Relaxed structures: TaWC2

Films of TaWC2 with (11-20) faces were cut to different thicknesses. Each has the bulk's composition, and bare surfaces. The in-plane lattice was held at the bulk's, and all atoms relaxed.

TaWC2 (P-6m2), relaxed in r2SCAN:
{"group": "P-6m2", "cell": {"a": 2.972, "c": 11.425}, "sites": [["C", "1e", "2/3", "1/3", 0], ["C", "1f", "2/3", "1/3", 0.5], ["C", "2i", "2/3", "1/3", 0.2579], ["Ta", "2g", 0, 0, 0.1257], ["W", "2g", 0, 0, 0.3765]]}

The (11-20) surface of TaWC2 (P-6m2), 4.4 Å film, relaxed in r2SCAN:
24
Lattice="11.4246 0 0 0 5.147 0 0 0 15.954" pbc="T T F"
Ta 1.451 2.733 6.568
W 4.318 2.67 6.644
W 7.106 2.67 6.644
Ta 9.974 2.733 6.568
C 0 4.208 6.623
C 5.712 4.147 6.685
C 2.949 4.168 6.668
C 8.475 4.168 6.668
W 4.296 0.018 7.977
W 7.129 0.018 7.977
C 5.712 1.645 7.977
C 2.9 1.688 7.977
C 8.524 1.688 7.977
C 0 1.773 7.977
Ta 1.445 5.117 7.977
Ta 9.979 5.117 7.977
W 4.318 2.67 9.31
W 7.106 2.67 9.31
C 5.712 4.147 9.269
C 0 4.208 9.331
C 2.949 4.168 9.286
C 8.475 4.168 9.286
Ta 1.451 2.733 9.386
Ta 9.974 2.733 9.386

The (11-20) surface of TaWC2 (P-6m2), 4.4 Å film, relaxed in PBEsol:
24
Lattice="11.3951 0 0 0 5.1168 0 0 0 15.954" pbc="T T F"
Ta 1.444 2.702 6.569
W 4.305 2.652 6.647
W 7.09 2.652 6.647
Ta 9.951 2.702 6.569
C 0 4.181 6.64
C 2.936 4.143 6.681
C 5.698 4.129 6.694
C 8.459 4.143 6.681
W 4.285 0.02 7.977
W 7.111 0.02 7.977
C 5.698 1.647 7.977
C 2.894 1.69 7.977
C 8.501 1.69 7.977
C 0 1.774 7.977
Ta 1.44 5.093 7.977
Ta 9.955 5.093 7.977
W 4.305 2.652 9.307
W 7.09 2.652 9.307
C 2.936 4.143 9.273
C 5.698 4.129 9.26
C 8.459 4.143 9.273
C 0 4.181 9.314
Ta 1.444 2.702 9.385
Ta 9.951 2.702 9.385

The (11-20) surface of TaWC2 (P-6m2), 5.9 Å film, relaxed in r2SCAN:
32
Lattice="11.4246 0 0 0 5.147 0 0 0 17.4309" pbc="T T F"
Ta 1.456 2.74 6.531
Ta 9.969 2.74 6.531
C 0 4.176 6.65
W 4.318 2.702 6.672
W 7.106 2.702 6.672
C 2.929 4.158 6.712
C 5.712 4.156 6.717
C 8.496 4.158 6.712
C 0 1.74 7.881
C 2.911 1.708 7.934
C 8.514 1.708 7.934
C 5.712 1.663 7.95
Ta 1.441 5.131 7.972
W 4.295 5.143 7.99
W 7.13 5.143 7.99
Ta 9.983 5.131 7.972
W 4.295 2.57 9.441
W 7.13 2.57 9.441
Ta 1.441 2.558 9.459
Ta 9.983 2.558 9.459
C 5.712 4.237 9.481
C 2.911 4.282 9.497
C 8.514 4.282 9.497
C 0 4.314 9.55
C 2.929 1.584 10.719
C 5.712 1.582 10.714
C 8.496 1.584 10.719
W 4.318 0.128 10.759
W 7.106 0.128 10.759
C 0 1.602 10.781
Ta 1.456 0.167 10.899
Ta 9.969 0.167 10.899

The (11-20) surface of TaWC2 (P-6m2), 5.9 Å film, relaxed in PBEsol:
32
Lattice="11.3951 0 0 0 5.1168 0 0 0 17.4309" pbc="T T F"
Ta 1.454 2.7 6.539
Ta 9.941 2.7 6.539
W 4.31 2.679 6.676
W 7.086 2.679 6.676
C 0 4.138 6.679
C 2.915 4.13 6.721
C 5.698 4.14 6.717
C 8.48 4.13 6.721
C 0 1.741 7.9
C 2.902 1.708 7.947
C 8.493 1.708 7.947
W 4.284 0.002 7.989
W 7.112 0.002 7.989
C 5.698 1.67 7.968
Ta 1.436 5.11 7.966
Ta 9.959 5.11 7.966
W 4.284 2.56 9.442
W 7.112 2.56 9.442
Ta 1.436 2.552 9.465
Ta 9.959 2.552 9.465
C 5.698 4.228 9.463
C 0 4.3 9.531
C 2.902 4.267 9.484
C 8.493 4.267 9.484
C 2.915 1.571 10.71
C 5.698 1.581 10.713
C 8.48 1.571 10.71
W 4.31 0.12 10.755
W 7.086 0.12 10.755
C 0 1.58 10.752
Ta 1.454 0.141 10.892
Ta 9.941 0.141 10.892

The (11-20) surface of TaWC2 (P-6m2), 7.4 Å film, relaxed in r2SCAN:
40
Lattice="11.4246 0 0 0 5.147 0 0 0 18.9079" pbc="T T F"
Ta 1.468 2.75 6.53
Ta 9.956 2.75 6.53
C 0 4.172 6.589
W 4.324 2.688 6.664
W 7.101 2.688 6.664
C 5.712 4.147 6.741
C 2.963 4.164 6.699
C 8.461 4.164 6.699
C 0 1.727 7.826
Ta 1.44 5.12 7.948
Ta 9.985 5.12 7.948
W 4.298 0.009 8.008
W 7.126 0.009 8.008
C 2.914 1.711 7.951
C 5.712 1.679 7.977
C 8.511 1.711 7.951
Ta 1.434 2.558 9.454
W 4.293 2.565 9.454
W 7.132 2.565 9.454
Ta 9.99 2.558 9.454
C 0 4.31 9.454
C 2.916 4.303 9.454
C 5.712 4.286 9.454
C 8.509 4.303 9.454
W 4.298 0.009 10.9
W 7.126 0.009 10.9
C 5.712 1.679 10.931
C 2.914 1.711 10.957
C 8.511 1.711 10.957
Ta 1.44 5.12 10.96
Ta 9.985 5.12 10.96
C 0 1.727 11.082
W 4.324 2.688 12.244
W 7.101 2.688 12.244
C 5.712 4.147 12.167
C 2.963 4.164 12.209
C 8.461 4.164 12.209
C 0 4.172 12.319
Ta 1.468 2.75 12.378
Ta 9.956 2.75 12.378

The (11-20) surface of TaWC2 (P-6m2), 7.4 Å film, relaxed in PBEsol:
40
Lattice="11.3951 0 0 0 5.1168 0 0 0 18.9079" pbc="T T F"
Ta 1.458 2.715 6.533
Ta 9.937 2.715 6.533
C 0 4.149 6.625
W 4.315 2.659 6.673
W 7.081 2.659 6.673
C 2.947 4.131 6.717
C 8.449 4.131 6.717
C 5.698 4.125 6.75
C 0 1.736 7.855
Ta 1.436 5.097 7.949
Ta 9.959 5.097 7.949
W 4.287 0.01 8.011
W 7.108 0.01 8.011
C 2.902 1.708 7.961
C 5.698 1.677 7.994
C 8.493 1.708 7.961
Ta 1.427 2.551 9.454
W 4.28 2.556 9.454
W 7.115 2.556 9.454
Ta 9.968 2.551 9.454
C 0 4.289 9.454
C 2.905 4.278 9.454
C 5.698 4.265 9.454
C 8.49 4.278 9.454
W 4.287 0.01 10.897
W 7.108 0.01 10.897
C 2.902 1.708 10.947
C 5.698 1.677 10.914
C 8.493 1.708 10.947
Ta 1.436 5.097 10.959
Ta 9.959 5.097 10.959
C 0 1.736 11.053
W 4.315 2.659 12.235
W 7.081 2.659 12.235
C 2.947 4.131 12.191
C 5.698 4.125 12.157
C 8.449 4.131 12.191
C 0 4.149 12.283
Ta 1.458 2.715 12.375
Ta 9.937 2.715 12.375
